Relaxed structures: InScAl2N4

Hydrostatic pressure was applied to InScAl2N4. The atoms and the lattice relaxed at each pressure.

InScAl2N4 (P3m1), at 3 GPa, relaxed in PBE:
{"group": "P3m1", "cell": {"a": 3.312, "c": 10.679}, "sites": [["Al", "1a", 0, 0, 0.7363], ["Al", "1c", "2/3", "1/3", 0.5116], ["In", "1c", "2/3", "1/3", 0.9918], ["N", "1a", 0, 0, 0.4613], ["N", "1a", 0, 0, 0.9127], ["N", "1c", "2/3", "1/3", 0.196], ["N", "1c", "2/3", "1/3", 0.6884], ["Sc", "1a", 0, 0, 0.262]]}

InScAl2N4 (P3m1), at 6 GPa, relaxed in PBE:
{"group": "P3m1", "cell": {"a": 3.293, "c": 10.618}, "sites": [["Al", "1a", 0, 0, 0.7359], ["Al", "1c", "2/3", "1/3", 0.5114], ["In", "1c", "2/3", "1/3", 0.992], ["N", "1a", 0, 0, 0.4615], ["N", "1a", 0, 0, 0.9125], ["N", "1c", "2/3", "1/3", 0.196], ["N", "1c", "2/3", "1/3", 0.6884], ["Sc", "1a", 0, 0, 0.2623]]}

InScAl2N4 (P3m1), at 9 GPa, relaxed in PBE:
{"group": "P3m1", "cell": {"a": 3.275, "c": 10.561}, "sites": [["Al", "1a", 0, 0, 0.7356], ["Al", "1c", "2/3", "1/3", 0.5113], ["In", "1c", "2/3", "1/3", 0.9922], ["N", "1a", 0, 0, 0.4617], ["N", "1a", 0, 0, 0.9123], ["N", "1c", "2/3", "1/3", 0.196], ["N", "1c", "2/3", "1/3", 0.6884], ["Sc", "1a", 0, 0, 0.2625]]}
